Tetragonal HgIn2S4 from first principles

HgIn2S4 was modelled from HgGa2S4 (P-42m; itself made from ZnGa2S4 by substitution) by replacing Ga by In.

Method
Structure relaxed by PBE in our DFT code. Also run on that structure: the hybrid HSEsol (our DFT code). Relaxed separately: the machine-learned potential PET-OMAD-S+D3(BJ) and r2SCAN (our DFT code).

Computing times, on virtual CPUs of a shared Intel Xeon (Granite Rapids) server
Method | k-points | One run
PBE (our DFT code) | 5×5×5 | 46 s on 1 CPU
r2SCAN (our DFT code) | 5×5×5 | 30 s on 1 CPU
HSEsol (our DFT code) | 3×3×3 | 2.9 min on 1 CPU
PET-OMAD-S+D3(BJ) | n/a | under 1 s on 1 CPU
One run is the wall time to compute the 7-atom cell from scratch, at fixed geometry with those k-points, plus any analysis of its bands, orbitals and charges, which differs between methods.

Spin-orbit coupling is left out of the properties listed below, though the crystal holds Hg. The formation energy's elemental references include the S8 molecule.

Structure
Tetragonal, P-42m (No. 111), with a = 5.655 Å, c = 5.914 Å
S 4n (0.269, 0.269, 0.245)
In 2f (0, 1/2, 1/2)
Hg 1a (0, 0, 0)

In has 4 S at 2.51 Å; Hg has 4 S at 2.59 Å.

Properties
Band gap (eV): PBE gives 1.04, HSEsol gives 1.82, r2SCAN gives 1.48
Formation energy (eV/atom): PBE gives −0.455, PET-OMAD-S+D3(BJ) gives −0.542, r2SCAN gives −0.623
Volume per atom (Å³): PBE gives 27.02, PET-OMAD-S+D3(BJ) gives 24.06, r2SCAN gives 26.11
Bulk modulus (GPa): PBE gives 31, PET-OMAD-S+D3(BJ) gives 38
Harmonic-mean electron mass (m_e): PBE gives 0.157, r2SCAN gives 0.179
Harmonic-mean hole mass (m_e): r2SCAN gives 0.49
Shear modulus (GPa): PBE gives 16, PET-OMAD-S+D3(BJ) gives 18

In PBE the gap is direct; the valence edge is mainly S p. Local-orbital LDA in the program SIESTA disagrees on the harmonic-mean hole mass, giving 0.83 m_e.

Experiment
A sample of this composition has been made, with a cell that fits Fd-3m (quoted by Brik et al., 2014).

Stability
At 0 K, PBE finds no imaginary vibration at the zone centre.